MoAu2 (C2/c)

This crystal was derived from MoNi2 (C2/c) by replacing Ni by Au.

The DFT code relaxed the cell in PBEsol, with the DFT code's soft PAW datasets, plane waves to 420 eV, Gaussian smearing of 0.1 eV. A copy was also relaxed with the machine-learned potential MACE-MPA-0.

Computing times, on virtual CPUs of a shared AMD EPYC server
Method | k-points | One run
PBEsol | 11×11×10 | 1.8 min on 1 CPU
r2SCAN+rVV10 | 11×11×10 | 54 s on 2 CPUs
HSE06 | 9×9×8 | 75 s on 8 CPUs
MACE-MPA-0 | n/a | under 1 s on 1 CPU
One run is the wall time to compute the 6-atom cell from scratch, at fixed geometry with those k-points, plus any analysis of its bands, orbitals and charges, which differs between methods.

A machine-learned potential finds that this structure, once disturbed, distorts and gains at least 49 meV per atom. The plasma energy is the unscreened one, from the bands' slopes on the Fermi surface, which was sampled on a fine grid of its own, and not on the k-mesh. It is not the plasmon's energy, which is shifted by transitions between bands. Among metals that have been measured, Drude fits to optical data mostly come within 10% of such values for simple and noble metals. They are up to about 40% lower for transition metals and their compounds, and lower still for strongly correlated ones. The mean over directions is a root mean square. Spin-orbit coupling can matter with Au: in tests on metals with 5d elements, it lowered the plasma energy by 5% typically and 17% at most. The product ρλ of resistivity and mean free path follows from the Fermi surface alone, which was sampled on a fine grid of its own, and not on the k-mesh. It assumes one mean free path λ for all electrons, and gives neither ρ nor λ by itself. The smaller it is, the less resistivity a thin film's or wire's surfaces add. As a guide to real films it is rough: among metals that have been measured, fits to resistivity against thickness match it for some, and are larger for most, at times tenfold. The mean over directions is a harmonic one. Spin-orbit coupling can matter with Au: in tests on W and Pt, it raised ρλ by 10 to 25%.

The crystal is monoclinic (C2/c). Its primitive cell in POSCAR format:
MoAu2
1.0
4.2196 -2.4671 0.18
4.2196 2.4671 0.18
-2.6591 0 4.569
Au Mo
4 2
Direct
0.7554 0.5796 0.7496
0.2446 0.4204 0.2504
0.4204 0.2446 0.7504
0.5796 0.7554 0.2496
0.9137 0.0863 0.25
0.0863 0.9137 0.75

Formation energy (eV/atom): PBEsol gives 0.281, MACE-MPA-0 gives 0.321
Volume per atom (Å³): PBEsol gives 16.25, MACE-MPA-0 gives 16.90
Drude plasma energy (mean over directions), in eV: PBEsol gives 3.47
Resistivity times mean free path, ρλ (mean over directions), in 10⁻¹⁶ Ω m²: PBEsol gives 12.2

It has no band gap in PBEsol, and the states at the Fermi level are mainly Mo d. It has none in HSE06 either.

At 0 K, PBEsol finds it unstable, with imaginary vibration at the zone centre (down to 98i cm⁻¹). In PBEsol it is unstable against its elements.